Tetragonal Ti2MoP2 from first principles

This crystal was derived from Ti2WB2 (P4/mbm) by replacing B by P, then replacing W by Mo.

How was it computed?
The geometry is from r2SCAN (our DFT code, 500 eV cutoff) under symmetry constraints. Values from the hybrid HSE06 (our DFT code) and PBEsol (our DFT code) follow a separate relaxation.

Computing times, on virtual CPUs of a shared AMD EPYC server
Method | k-points | One run
r2SCAN (our DFT code) | 5×5×9 | 39 s on 1 CPU
PBEsol (our DFT code) | 5×5×9 | 40 s on 1 CPU
MS2 (GPAW) | 5×5×9 | not given
r2SCAN-L (VASP) | 5×5×9 | not given
HSE06 (our DFT code) | 5×5×9 | 79 s on 4 CPUs
One run is the wall time to compute the 10-atom cell from scratch, at fixed geometry with those k-points, plus any analysis of its bands, orbitals and charges, which differs between methods.

The formation energy's elemental references include orthorhombic P. HSE06 tends to make a metal's bands too wide and its moments too large, so a GGA is often nearer to measurement. The density of states is a broadened average over interpolated bands, and can be 20% or more from the value at the Fermi level itself.

Where are the atoms?
The crystal is tetragonal (P4/mbm). Its primitive cell in extended XYZ format, in Å:
10
Lattice="6.3952 0 0 0 6.3952 0 0 0 3.4473" pbc="T T T"
P 2.307 5.505 1.724
P 4.088 0.891 1.724
P 0.891 2.307 1.724
P 5.505 4.088 1.724
Ti 1.023 4.221 0
Ti 5.372 2.175 0
Ti 2.175 1.023 0
Ti 4.221 5.372 0
Mo 0 0 1.724
Mo 3.198 3.198 1.724

What does the calculation predict?
Formation energy (eV/atom): r2SCAN gives −1.026, HSE06 gives −1.061, PBEsol gives −1.062
Volume per atom (Å³): r2SCAN gives 14.10, HSE06 gives 13.85, PBEsol gives 13.76
Bulk modulus (GPa): r2SCAN gives 180, HSE06 gives 196, PBEsol gives 193
Density of states within 0.4 eV of E_F (states/eV per atom): r2SCAN gives 0.56, HSE06 gives 0.42, PBEsol gives 0.61
Shear modulus (GPa): r2SCAN gives 108, HSE06 gives 118, PBEsol gives 112
Debye temperature from elasticity (K): r2SCAN gives 581, HSE06 gives 605, PBEsol gives 589

It has no band gap in r2SCAN, and the states at the Fermi level are mainly Ti d and Mo d. It has none in HSE06 either.

What is known of its stability?
At 0 K, PBEsol finds no imaginary vibration at the zone centre.